Relaxed structures: Ba2AuIn3Al4

The amount of Si in Ba2AuIn3Al4 was varied, by putting it in place of one In atom (4-fold site) in cells of 50 and 20 atoms. In each cell the atoms and the lattice relaxed.

Ba2AuIn3Al4 (P-4m2), relaxed in r2SCAN:
{"group": "P-4m2", "cell": {"a": 4.721, "c": 11.483}, "sites": [["Al", "1c", 0.5, 0.5, 0.5], ["Al", "1d", 0, 0, 0.5], ["Al", "2g", 0, 0.5, 0.881], ["Au", "1a", 0, 0, 0], ["Ba", "2g", 0, 0.5, 0.2446], ["In", "1b", 0.5, 0.5, 0], ["In", "2g", 0, 0.5, 0.6369]]}

Ba2AuIn3Al4 (P-4m2), relaxed in HISS:
{"group": "P-4m2", "cell": {"a": 4.62, "c": 11.799}, "sites": [["Al", "1c", 0.5, 0.5, 0.5], ["Al", "1d", 0, 0, 0.5], ["Al", "2g", 0, 0.5, 0.8746], ["Au", "1a", 0, 0, 0], ["Ba", "2g", 0, 0.5, 0.246], ["In", "1b", 0.5, 0.5, 0], ["In", "2g", 0, 0.5, 0.6378]]}

Ba2AuIn3Al4 (P-4m2), relaxed in HSE06:
{"group": "P-4m2", "cell": {"a": 4.641, "c": 11.792}, "sites": [["Al", "1c", 0.5, 0.5, 0.5], ["Al", "1d", 0, 0, 0.5], ["Al", "2g", 0, 0.5, 0.8752], ["Au", "1a", 0, 0, 0], ["Ba", "2g", 0, 0.5, 0.246], ["In", "1b", 0.5, 0.5, 0], ["In", "2g", 0, 0.5, 0.6379]]}

Si substituting for In (4-fold site) in Ba2AuIn3Al4 (P-4m2), 6.67% Si, relaxed in PBEsol:
50
Lattice="4.6526 9.3067 0 -9.3047 4.6531 0 0 0 11.3284" pbc="T T T"
Au -4.582 4.585 0.016
Au -0.071 4.721 0.016
Si -6.978 6.98 0
In 2.33 6.989 0.006
Au 0 9.307 0
In -2.33 11.624 0.006
Al -6.974 4.767 1.233
Al -6.983 9.192 1.233
Al -2.326 4.653 1.424
Al -2.305 9.307 1.41
Al 2.306 9.306 1.41
Ba 0.004 2.323 2.724
Ba -4.656 6.984 2.724
Ba -4.653 2.332 2.824
Ba 0.001 6.974 2.824
Ba -4.652 11.633 2.797
In -6.976 4.696 4.023
In -6.981 9.263 4.023
In -2.351 9.309 4.149
In 2.351 9.305 4.149
In -2.326 4.653 4.161
Al 2.322 6.916 5.633
Al -2.322 11.697 5.633
Al -2.262 2.322 5.695
Al 0.047 4.596 5.665
Al -9.247 4.7 5.664
Al -4.699 4.711 5.665
Al -6.978 6.98 5.664
Al -2.39 6.984 5.695
Al -4.71 9.26 5.664
Al 0 9.307 5.665
In -4.65 2.352 7.179
In -0.002 6.955 7.179
In -4.652 11.633 7.167
In 0.043 2.324 7.305
In -4.695 6.982 7.305
Ba -2.326 4.653 8.532
Ba -2.331 9.306 8.504
Ba 2.332 9.307 8.504
Ba 2.323 4.649 8.605
Ba -6.975 4.657 8.605
Al -0.001 7 9.918
Al -4.652 11.633 9.904
Al 0.001 11.613 9.918
Al 0.114 2.322 10.095
Al -4.766 6.984 10.095
In -2.335 2.331 11.322
In -2.317 6.976 11.322
Au 4.585 9.236 11.312
Au -4.584 9.377 11.312

Si substituting for In (4-fold site) in Ba2AuIn3Al4 (P-4m2), 6.67% Si, relaxed in r2SCAN:
50
Lattice="4.7084 9.4158 0 -9.4169 4.708 0 0 0 11.4385" pbc="T T T"
In -2.36 2.359 0.002
Au -4.616 4.628 0.023
Au -0.092 4.788 0.023
Si -7.063 7.062 0
In -2.348 7.057 0.002
Au 0 9.416 0
Al -7.052 4.828 1.226
Al -7.073 9.295 1.226
Al -2.354 4.708 1.436
Al -2.332 9.422 1.41
Al 2.332 9.41 1.41
Ba 0.002 2.347 2.748
Ba -4.71 7.068 2.748
Ba -4.709 2.36 2.841
Ba 0.001 7.056 2.841
Ba -4.708 11.77 2.816
In -7.059 4.754 4.077
In -7.066 9.37 4.077
In -2.354 4.708 4.215
In -2.375 9.421 4.193
In 2.375 9.411 4.193
Al -2.29 2.346 5.749
Al 0.046 4.654 5.723
Al -9.363 4.754 5.715
Al -4.754 4.762 5.723
Al 2.346 6.998 5.69
Al -7.063 7.062 5.72
Al -2.418 7.07 5.749
Al -4.763 9.37 5.715
Al 0 9.416 5.719
Al -2.346 11.834 5.69
In -4.703 2.375 7.245
In -0.005 7.041 7.245
In -4.708 11.77 7.224
In 0.046 2.35 7.361
In -4.754 7.066 7.361
Ba -2.354 4.708 8.623
Ba -2.361 9.415 8.597
Ba 2.36 9.417 8.597
Ba -7.056 4.71 8.691
Ba 2.348 4.706 8.691
Al -0.006 7.084 10.029
Al 0.005 11.748 10.029
Al -4.708 11.77 10.002
Al 0.12 2.343 10.213
Al -4.829 7.072 10.213
In 2.36 7.067 11.436
Au 4.628 9.324 11.416
Au -4.628 9.508 11.416
In -2.36 11.765 11.436

Si substituting for In (4-fold site) in Ba2AuIn3Al4 (P-4m2), 6.67% Si, relaxed in HISS:
50
Lattice="4.6359 9.2718 0 -9.2721 4.636 0 0 0 11.6342" pbc="T T T"
Au -4.552 4.563 0.019
Au -0.084 4.709 0.019
In 2.312 6.95 0.002
Si -6.954 6.954 0
Au 0 9.272 0
In -2.312 11.594 0.002
Al -6.951 4.757 1.307
Al -6.957 9.15 1.307
Al -2.318 4.636 1.493
Al -2.306 9.284 1.477
Al 2.306 9.259 1.477
Ba -0.007 2.313 2.812
Ba -4.629 6.959 2.812
Ba -4.637 2.325 2.898
Ba 0.001 6.947 2.898
Ba -4.636 11.59 2.872
In -6.952 4.687 4.141
In -6.956 9.221 4.141
In -2.337 9.274 4.249
In 2.337 9.269 4.249
In -2.318 4.636 4.27
Al -2.26 2.311 5.85
Al 0.044 4.586 5.82
Al -9.221 4.681 5.814
Al -4.68 4.686 5.82
Al 2.31 6.895 5.784
Al -6.954 6.954 5.817
Al -2.376 6.961 5.85
Al -4.687 9.227 5.814
Al 0 9.272 5.817
Al -2.31 11.648 5.784
In -4.633 2.337 7.385
In -0.003 6.935 7.385
In -4.636 11.59 7.363
In 0.051 2.316 7.493
In -4.687 6.956 7.493
Ba -2.325 9.27 8.736
Ba 2.325 9.273 8.736
Ba -6.949 4.629 8.822
Ba -2.318 4.636 8.764
Ba 2.313 4.642 8.822
Al -4.636 11.59 10.139
Al -0.012 6.966 10.158
Al 0.012 11.578 10.158
Al 0.121 2.315 10.327
Al -4.757 6.957 10.327
In -2.314 2.311 11.632
In -2.322 6.961 11.632
Au 4.563 9.187 11.616
Au -4.563 9.356 11.616

Si substituting for In (4-fold site) in Ba2AuIn3Al4 (P-4m2), 6.67% Si, relaxed in HSE06:
50
Lattice="4.6684 9.3357 0 -9.3379 4.6684 0 0 0 11.5852" pbc="T T T"
In -2.334 2.331 0.002
Au -4.582 4.597 0.023
Au -0.087 4.739 0.023
Si -7.004 7.002 0
In -2.335 7.006 0.002
Au 0 9.336 0
Al -6.993 4.792 1.282
Al -7.014 9.212 1.282
Al -2.335 4.668 1.482
Al -2.323 9.348 1.463
Al 2.322 9.324 1.463
Ba -0.002 2.328 2.796
Ba -4.667 7.008 2.796
Ba -4.668 2.339 2.891
Ba -0.001 6.997 2.891
Ba -4.669 11.67 2.86
In -7 4.718 4.122
In -7.007 9.287 4.122
In -2.358 9.34 4.238
In 2.357 9.332 4.238
In -2.335 4.668 4.259
Al -2.271 2.325 5.825
Al 0.046 4.612 5.794
Al -9.282 4.715 5.79
Al -4.716 4.724 5.794
Al 2.326 6.939 5.761
Al -7.004 7.002 5.792
Al -2.398 7.011 5.825
Al -4.725 9.29 5.79
Al 0 9.336 5.792
Al -2.327 11.733 5.761
In -4.665 2.357 7.347
In -0.004 6.979 7.347
In -4.669 11.67 7.328
In 0.05 2.331 7.463
In -4.72 7.005 7.463
Ba -2.335 4.668 8.724
Ba -2.34 9.337 8.695
Ba 2.339 9.335 8.695
Ba -6.997 4.665 8.79
Ba 2.328 4.671 8.79
Al -0.014 7.013 10.122
Al -4.669 11.67 10.106
Al 0.013 11.659 10.122
Al 0.125 2.324 10.302
Al -4.794 7.012 10.302
In 2.329 7.004 11.583
Au 4.598 9.249 11.562
Au -4.598 9.423 11.562
In -2.33 11.668 11.583

Si substituting for In (4-fold site) in Ba2AuIn3Al4 (P-4m2), 16.7% Si, relaxed in PBEsol:
{"group": "I-42m", "cell": {"a": 6.544, "c": 22.598}, "sites": [["Al", "4d", 0, 0.5, 0.25], ["Al", "4e", 0, 0, 0.2516], ["Al", "8i", 0.2389, 0.2389, 0.0574], ["Au", "4c", 0, 0.5, 0], ["Ba", "8i", 0.2487, 0.2487, 0.3789], ["In", "2b", 0, 0, 0.5], ["In", "8i", 0.2469, 0.2469, 0.1797], ["Si", "2a", 0, 0, 0]]}

Si substituting for In (4-fold site) in Ba2AuIn3Al4 (P-4m2), 16.7% Si, relaxed in r2SCAN:
{"group": "I-42m", "cell": {"a": 6.626, "c": 22.779}, "sites": [["Al", "4d", 0, 0.5, 0.25], ["Al", "4e", 0, 0, 0.2483], ["Al", "8i", 0.2387, 0.2387, 0.4433], ["Au", "4c", 0, 0.5, 0], ["Ba", "8i", 0.2483, 0.2483, 0.121], ["In", "2a", 0, 0, 0], ["In", "8i", 0.2466, 0.2466, 0.3197], ["Si", "2b", 0, 0, 0.5]]}

Si substituting for In (4-fold site) in Ba2AuIn3Al4 (P-4m2), 16.7% Si, relaxed in HISS:
{"group": "I-42m", "cell": {"a": 6.558, "c": 22.972}, "sites": [["Al", "4d", 0, 0.5, 0.25], ["Al", "4e", 0, 0, 0.2479], ["Al", "8i", 0.2379, 0.2379, 0.4417], ["Au", "4c", 0, 0.5, 0], ["Ba", "8i", 0.2476, 0.2476, 0.1216], ["In", "2a", 0, 0, 0], ["In", "8i", 0.2455, 0.2455, 0.3198], ["Si", "2b", 0, 0, 0.5]]}

Si substituting for In (4-fold site) in Ba2AuIn3Al4 (P-4m2), 16.7% Si, relaxed in HSE06:
{"group": "I-42m", "cell": {"a": 6.595, "c": 22.919}, "sites": [["Al", "4d", 0, 0.5, 0.25], ["Al", "4e", 0, 0, 0.248], ["Al", "8i", 0.238, 0.238, 0.4423], ["Au", "4c", 0, 0.5, 0], ["Ba", "8i", 0.2479, 0.2479, 0.1213], ["In", "2a", 0, 0, 0], ["In", "8i", 0.2458, 0.2458, 0.32], ["Si", "2b", 0, 0, 0.5]]}
